Relaxed structures: Ti2Ag

One point defect at a time was put into Ti2Ag: Ti vacancy; Ag-on-Ti antisite; Ag vacancy. The perfect cell has 27 atoms. Its lattice was held, and the atoms relaxed.

Ti2Ag (I4/mmm), relaxed in PBE (VASP):
{"group": "I4/mmm", "cell": {"a": 2.936, "c": 12.061}, "sites": [["Ag", "2a", 0, 0, 0], ["Ti", "4e", 0, 0, 0.3275]]}

A neutral Ti vacancy in Ti2Ag (I4/mmm), 27-atom cell, relaxed in PBE (VASP):
{"group": "I4mm", "cell": {"a": 8.807, "c": 12.061}, "sites": [["Ag", "2a", 0, 0, 0.6731], ["Ag", "8c", 0.1644, 0.1644, 0.1616], ["Ag", "8d", 0, 0.3337, 0.6673], ["Ti", "2a", 0, 0, 0.3387], ["Ti", "8c", 0.1653, 0.1653, 0.4943], ["Ti", "8c", 0.1689, 0.1689, 0.8408], ["Ti", "8d", 0, 0.3318, 0.995], ["Ti", "8d", 0, 0.3322, 0.3396]]}

A neutral Ag-on-Ti antisite in Ti2Ag (I4/mmm), 27-atom cell, relaxed in PBE (VASP):
{"group": "I4mm", "cell": {"a": 8.807, "c": 12.061}, "sites": [["Ag", "2a", 0, 0, 0.6706], ["Ag", "2a", 0, 0, 0.9978], ["Ag", "8c", 0.1676, 0.1676, 0.1661], ["Ag", "8d", 0, 0.3337, 0.6654], ["Ti", "2a", 0, 0, 0.3373], ["Ti", "8c", 0.1648, 0.1648, 0.4936], ["Ti", "8c", 0.1704, 0.1704, 0.8379], ["Ti", "8d", 0, 0.3327, 0.9958], ["Ti", "8d", 0, 0.3341, 0.3398]]}

A neutral Ag vacancy in Ti2Ag (I4/mmm), 27-atom cell, relaxed in PBE (VASP):
{"group": "I4/mmm", "cell": {"a": 8.807, "c": 12.061}, "sites": [["Ag", "8h", 0.1681, 0.1681, 0.5], ["Ag", "8i", 0, 0.3291, 0], ["Ti", "4e", 0, 0, 0.3275], ["Ti", "16m", 0.1656, 0.1656, 0.1728], ["Ti", "16n", 0, 0.3333, 0.3276]]}
